Tetragonal InSn2NbO6 from first principles

This crystal was derived from LuPb2NbO6 (P4/mmm; itself made from PbZrO3 by substitution) by replacing Lu by Sc, then replacing Sc by In, then replacing Pb by Sn.

How was it computed?
PBEsol: plane-wave DFT (VASP), gave the structure
HSE06@PBE: hybrid DFT (GPAW), at the PBEsol geometry
SevenNet-0: machine-learned potential, relaxed for itself

Computing times, on virtual CPUs of a shared server
Method | k-points | One run
PBEsol (VASP) | 6×6×3 | not given
r2SCAN (VASP) | 6×6×3 | not given
HSE06@PBE (GPAW) | 3×3×2 | 1.9 min on 2 CPUs
SevenNet-0 | n/a | under 1 s on 1 CPU
One run is the wall time to compute the 10-atom cell from scratch, at fixed geometry with those k-points, plus any analysis of its bands, orbitals and charges, which differs between methods.

A machine-learned potential finds that this structure, once disturbed, distorts and gains at least 165 meV per atom.

Where are the atoms?
data_InSn2NbO6
_symmetry_space_group_name_H-M 'P4/mmm'
_symmetry_Int_Tables_number 123
_cell_length_a 4.068
_cell_length_b 4.068
_cell_length_c 8.196
_cell_angle_alpha 90
_cell_angle_beta 90
_cell_angle_gamma 90
loop_
_atom_site_label
_atom_site_fract_x
_atom_site_fract_y
_atom_site_fract_z
O1 0 0 0.2364
O2 0 0.5 0
O3 0 0.5 0.5
Nb1 0 0 0
In1 0 0 0.5
Sn1 0.5 0.5 0.2802

Nb has 6 O at 1.94 to 2.03 Å; In has 6 O at 2.03 to 2.16 Å.

What does the calculation predict?
Method | Band gap (eV) | Formation energy (eV/atom) | Volume per atom (Å³) | Highest TO phonon at Γ (cm⁻¹)
PBEsol | 1.12 | −1.708 | 13.56 | 758
HSE06@PBE | 2.71 | n/a | n/a | n/a
SevenNet-0 | n/a | −1.605 | 14.25 | 710

In PBEsol the gap is indirect; the valence edge is mainly O p and In d; the conduction edge is mainly Nb d.

What is known of its stability?
At 0 K, PBEsol finds it unstable, with imaginary vibration at the zone centre (down to 243i cm⁻¹).